Relaxed structures: Pt2Ge

Films of Pt2Ge with (10-10) faces were cut to different thicknesses. Each has the bulk's composition, and bare surfaces. The in-plane lattice was held at the bulk's, and all atoms relaxed.

Pt2Ge (P-62m), relaxed in PBEsol (VASP):
{"group": "P-62m", "cell": {"a": 6.786, "c": 3.432}, "sites": [["Ge", "1b", 0, 0, 0.5], ["Ge", "2c", "1/3", "2/3", 0], ["Pt", "3f", 0, 0.2869, 0], ["Pt", "3g", 0, 0.6248, 0.5]]}

The (10-10) surface of Pt2Ge (P-62m), 5.9 Å film, relaxed in PBEsol (VASP):
9
Lattice="6.7858 0 0 0 3.4321 0 0 0 17.4094" pbc="T T F"
Pt 4.924 1.716 6.605
Ge 6.76 0 6.738
Pt 2.472 0 7.044
Pt 5.081 0 8.705
Pt 0.705 1.716 8.705
Ge 3.224 1.716 8.705
Pt 2.472 0 10.365
Ge 6.76 0 10.671
Pt 4.924 1.716 10.805

The (10-10) surface of Pt2Ge (P-62m), 11.8 Å film, relaxed in PBEsol (VASP):
18
Lattice="6.7858 0 0 0 3.4321 0 0 0 23.2853" pbc="T T F"
Ge 0.103 0 6.614
Pt 5.046 1.716 6.71
Pt 2.637 0 7.012
Pt 0.724 1.716 8.403
Ge 3.344 1.716 8.65
Pt 5.284 0 8.889
Pt 2.251 0 10.217
Ge 6.666 0 10.81
Pt 4.482 1.716 11.012
Pt 1.089 1.716 12.273
Ge 3.274 0 12.475
Pt 5.644 0 13.068
Pt 1.891 0 14.396
Ge 6.737 1.716 14.636
Pt 4.117 1.716 14.883
Pt 6.03 0 16.273
Pt 1.653 1.716 16.576
Ge 3.496 0 16.671

The (10-10) surface of Pt2Ge (P-62m), 17.6 Å film, relaxed in PBEsol (VASP):
27
Lattice="6.7858 0 0 0 3.4321 0 0 0 29.1612" pbc="T T F"
Ge 0.196 0 6.66
Pt 5.153 1.716 6.7
Pt 2.721 0 7.043
Pt 0.805 1.716 8.494
Ge 3.38 1.716 8.687
Pt 5.292 0 8.843
Pt 2.301 0 10.324
Ge 6.711 0 10.736
Pt 4.514 1.716 10.98
Pt 1.154 1.716 12.335
Ge 3.271 0 12.6
Pt 5.699 0 12.945
Pt 1.831 0 14.581
Pt 4.092 1.716 14.581
Ge 6.683 1.716 14.581
Pt 5.699 0 16.216
Ge 3.271 0 16.561
Pt 1.154 1.716 16.826
Pt 4.514 1.716 18.181
Ge 6.711 0 18.425
Pt 2.301 0 18.837
Pt 5.292 0 20.319
Ge 3.38 1.716 20.474
Pt 0.805 1.716 20.667
Pt 2.721 0 22.118
Ge 0.196 0 22.501
Pt 5.153 1.716 22.462
